Relaxed structures: Rh3In2S2

In Rh3In2S2, a fraction x of the In atoms was replaced by Ga. Every composition used one cell of 7 atoms with 2 of these sites, and the atoms and the lattice relaxed.

Rh3In2S2 (R-3m), relaxed in r2SCAN (our DFT code):
{"group": "R-3m", "cell": {"a": 5.634, "c": 13.611}, "sites": [["In", "3a", 0, 0, 0], ["In", "3b", 0, 0, 0.5], ["Rh", "9d", 0, 0.5, 0.5], ["S", "6c", 0, 0, 0.2849]]}

Rh3In2S2 (R-3m), relaxed in PBEsol (our DFT code):
{"group": "R-3m", "cell": {"a": 5.589, "c": 13.51}, "sites": [["In", "3a", 0, 0, 0], ["In", "3b", 0, 0, 0.5], ["Rh", "9d", 0, 0.5, 0.5], ["S", "6c", 0, 0, 0.2856]]}

Rh3In2S2 (R-3m), relaxed in AM05 (Quantum ESPRESSO):
{"group": "R-3m", "cell": {"a": 5.582, "c": 13.516}, "sites": [["In", "3a", 0, 0, 0], ["In", "3b", 0, 0, 0.5], ["Rh", "9d", 0, 0.5, 0.5], ["S", "6c", 0, 0, 0.2855]]}

Rh3In2S2 (R-3m), relaxed in mBEEF (VASP):
{"group": "R-3m", "cell": {"a": 5.611, "c": 13.626}, "sites": [["In", "3a", 0, 0, 0], ["In", "3b", 0, 0, 0.5], ["Rh", "9d", 0, 0.5, 0.5], ["S", "6c", 0, 0, 0.2834]]}

Rh3In2S2 (R-3m), relaxed in MS2 (VASP):
{"group": "R-3m", "cell": {"a": 5.589, "c": 13.596}, "sites": [["In", "3a", 0, 0, 0], ["In", "3b", 0, 0, 0.5], ["Rh", "9d", 0, 0.5, 0.5], ["S", "6c", 0, 0, 0.2862]]}

Rh3In2S2 (R-3m), relaxed in HSE06 (our DFT code):
{"group": "R-3m", "cell": {"a": 5.612, "c": 13.584}, "sites": [["In", "3a", 0, 0, 0], ["In", "3b", 0, 0, 0.5], ["Rh", "9d", 0, 0.5, 0.5], ["S", "6c", 0, 0, 0.2843]]}

Rh3In2S2 (R-3m), relaxed in rev-vdW-DF2 (CP2K):
{"group": "R-3m", "cell": {"a": 5.668, "c": 13.701}, "sites": [["In", "3a", 0, 0, 0], ["In", "3b", 0, 0, 0.5], ["Rh", "9d", 0, 0.5, 0.5], ["S", "6c", 0, 0, 0.2857]]}

Rh3InGaS2 (R-3m), relaxed in PBEsol (our DFT code):
{"group": "R-3m", "cell": {"a": 5.588, "c": 12.847}, "sites": [["Ga", "3a", 0, 0, 0], ["In", "3b", 0, 0, 0.5], ["Rh", "9d", 0, 0.5, 0.5], ["S", "6c", 0, 0, 0.2896]]}

Rh3InGaS2 (R-3m), relaxed in AM05 (Quantum ESPRESSO):
{"group": "R-3m", "cell": {"a": 5.579, "c": 12.851}, "sites": [["Ga", "3a", 0, 0, 0], ["In", "3b", 0, 0, 0.5], ["Rh", "9d", 0, 0.5, 0.5], ["S", "6c", 0, 0, 0.2897]]}

Rh3InGaS2 (R-3m), relaxed in mBEEF (VASP):
{"group": "R-3m", "cell": {"a": 5.623, "c": 12.856}, "sites": [["Ga", "3a", 0, 0, 0], ["In", "3b", 0, 0, 0.5], ["Rh", "9d", 0, 0.5, 0.5], ["S", "6c", 0, 0, 0.2878]]}

Rh3InGaS2 (R-3m), relaxed in MS2 (VASP):
{"group": "R-3m", "cell": {"a": 5.591, "c": 12.933}, "sites": [["Ga", "3a", 0, 0, 0], ["In", "3b", 0, 0, 0.5], ["Rh", "9d", 0, 0.5, 0.5], ["S", "6c", 0, 0, 0.2901]]}

Rh3InGaS2 (R-3m), relaxed in HSE06 (our DFT code):
{"group": "R-3m", "cell": {"a": 5.615, "c": 12.889}, "sites": [["Ga", "3a", 0, 0, 0], ["In", "3b", 0, 0, 0.5], ["Rh", "9d", 0, 0.5, 0.5], ["S", "6c", 0, 0, 0.2884]]}

Rh3InGaS2 (R-3m), relaxed in rev-vdW-DF2 (CP2K):
{"group": "R-3m", "cell": {"a": 5.668, "c": 13.032}, "sites": [["Ga", "3a", 0, 0, 0], ["In", "3b", 0, 0, 0.5], ["Rh", "9d", 0, 0.5, 0.5], ["S", "6c", 0, 0, 0.2896]]}

Rh3Ga2S2 (R-3m), relaxed in PBEsol (our DFT code):
{"group": "R-3m", "cell": {"a": 5.464, "c": 12.65}, "sites": [["Ga", "3a", 0, 0, 0], ["Ga", "3b", 0, 0, 0.5], ["Rh", "9d", 0, 0.5, 0.5], ["S", "6c", 0, 0, 0.2947]]}

Rh3Ga2S2 (R-3m), relaxed in HSE06 (our DFT code):
{"group": "R-3m", "cell": {"a": 5.49, "c": 12.71}, "sites": [["Ga", "3a", 0, 0, 0], ["Ga", "3b", 0, 0, 0.5], ["Rh", "9d", 0, 0.5, 0.5], ["S", "6c", 0, 0, 0.2931]]}

Rh3Ga2S2 (R-3m), relaxed in rev-vdW-DF2 (CP2K):
{"group": "R-3m", "cell": {"a": 5.54, "c": 12.848}, "sites": [["Ga", "3a", 0, 0, 0], ["Ga", "3b", 0, 0, 0.5], ["Rh", "9d", 0, 0.5, 0.5], ["S", "6c", 0, 0, 0.2945]]}
